Relaxed structures: TaNbW2Mo2

Films of TaNbW2Mo2 with (010) faces were cut to different thicknesses. Each has the bulk's composition, and bare surfaces. Indices refer to the conventional cell of the ordered crystal (Amm2). The in-plane lattice was held at the bulk's, and all atoms relaxed.

The (010) surface of TaNbW2Mo2 (Amm2), 4.5 Å film, relaxed in PBEsol (VASP):
12
Lattice="13.4632 0 0 0 3.1776 0 0 0 15.2603" pbc="T T F"
Ta 2.241 0 6.476
Nb 8.972 1.589 6.469
W 11.194 0 6.645
Mo 0.017 1.589 6.645
W 4.474 1.589 6.634
Mo 6.759 0 6.657
Mo 0.028 0 8.603
W 4.463 0 8.615
Mo 6.749 1.589 8.615
W 11.205 1.589 8.626
Ta 8.973 0 8.784
Nb 2.241 1.589 8.791

The (010) surface of TaNbW2Mo2 (Amm2), 6.8 Å film, relaxed in PBEsol (VASP):
18
Lattice="13.4632 0 0 0 3.1776 0 0 0 17.5206" pbc="T T F"
Nb 8.978 1.589 6.445
Ta 2.243 0 6.456
Mo 6.689 0 6.601
W 11.263 0 6.602
W 4.532 1.589 6.592
Mo 13.419 1.589 6.584
Mo 0 0 8.76
W 4.496 0 8.76
Ta 8.966 0 8.76
Nb 2.232 1.589 8.76
Mo 6.72 1.589 8.76
W 11.24 1.589 8.76
Mo 6.689 0 10.919
W 11.263 0 10.918
W 4.532 1.589 10.929
Mo 13.419 1.589 10.937
Ta 2.243 0 11.065
Nb 8.978 1.589 11.076

The (010) surface of TaNbW2Mo2 (Amm2), 9.0 Å film, relaxed in PBEsol (VASP):
24
Lattice="13.4632 0 0 0 3.1776 0 0 0 19.7809" pbc="T T F"
Ta 2.247 0 6.481
Nb 8.984 1.589 6.456
Mo 6.686 0 6.616
W 11.265 0 6.618
W 4.527 1.589 6.598
Mo 13.421 1.589 6.593
Ta 8.968 0 8.736
Nb 2.234 1.589 8.749
W 4.504 0 8.761
Mo 13.449 0 8.762
Mo 6.709 1.589 8.754
W 11.248 1.589 8.762
Ta 2.237 0 11.045
Mo 6.718 0 11.019
W 11.235 0 11.019
W 4.516 1.589 11.019
Nb 8.965 1.589 11.032
Mo 13.44 1.589 11.027
W 4.533 0 13.163
Mo 13.418 0 13.165
Mo 6.69 1.589 13.188
W 11.259 1.589 13.183
Ta 8.979 0 13.3
Nb 2.253 1.589 13.325
